Magnetic moments of Tm2V3Mn2Ga12 (R-3m)

The starting structure is that of Eu2Mn5Al12 (R-3m), with Eu replaced by Tm, the Mn on one of its sites replaced by V, and Al replaced by Ga.

VASP relaxed the atoms and the lattice in PBE, with PBE PAW potentials (V_pv, Mn_pv, Ga_d, Tm_3), a 520 eV cutoff, Gaussian smearing of 0.1 eV and 4×4×4 k-points along the computed cell's own vectors. The spins are collinear and spin–orbit coupling is left out, so no moment has an orbital part. An atom's moment is the part within a sphere round it, so the atoms' moments needn't add up to the cell's. In a test, such moments on V to Ni lay typically 0.2 to 0.4 μB from measured ordered moments.

Computing times, on virtual CPUs of a shared Intel Xeon server
Method | k-points | Work | Runs | Total CPU time
PBE (VASP) | 4×4×4 | 1 cell of 19 atoms, relaxed | 5 | 15 h
A total includes any relaxation, mostly from another method's geometry, and further runs for band edges, spin states, other properties or references, whose cells and meshes can differ.

The 4f electrons of Tm are frozen in the core, as in Tm³⁺, so no computed moment includes theirs. By Hund's rules the free ion has 7 μB, from spin and orbit together, and a crystal's field can lower that. The PBE formation energy is against the pure elements, each relaxed by the same method, and has no fitted corrections. In a test on known compounds, such values lay typically 0.05 eV per atom from measured enthalpies, and over 0.18 in one case of ten. It doesn't show whether the crystal is stable against other compounds.

The crystal is trigonal (R-3m). Its 19-atom cell in fractional coordinates:
a, b, c = 6.889, 6.889, 6.889 Å; α, β, γ = 81.7°, 81.7°, 81.7°
V 0 0 0.5
V 0 0.5 0
V 0.5 0 0
Mn 0.8919 0.8919 0.8919
Mn 0.1081 0.1081 0.1081
Ga 0.2857 0.7143 0
Ga 0.7143 0 0.2857
Ga 0 0.2857 0.7143
Ga 0.2857 0 0.7143
Ga 0 0.7143 0.2857
Ga 0.7143 0.2857 0
Ga 0.3563 0.3563 0.8633
Ga 0.3563 0.8633 0.3563
Ga 0.8633 0.3563 0.3563
Ga 0.6437 0.6437 0.1367
Ga 0.6437 0.1367 0.6437
Ga 0.1367 0.6437 0.6437
Tm 0.6704 0.6704 0.6704
Tm 0.3296 0.3296 0.3296

Spin moments in μB, without the 4f electrons of Tm, in the same order of atoms:
PBE: 1.47 1.47 1.47 −2.56 −2.56 0.01 0.01 0.01 0.01 0.01 0.01 0.03 0.03 0.03 0.03 0.03 0.03 0.23 0.23

Net spin moment of the 19-atom cell, without the 4f electrons of Tm: PBE gives 0.92 μB
Formation energy: PBE gives −0.200 eV/atom
Volume: PBE gives 16.72 Å³ per atom

In PBE the state given has antiparallel spins that don't cancel, and no gap or one of under 0.1 eV. Its spins started with sizes of 2.5 μB on V and 4 μB on Mn. The crystal was first relaxed from a start with parallel spins, and two other patterns of signs were then tried at that geometry. Both ended with much the same moments as the first. An order that wasn't tried may lie lower. The relaxation kept the symmetry of the atoms and their starting spins. Any distortions of under 0.02 Å were then averaged out.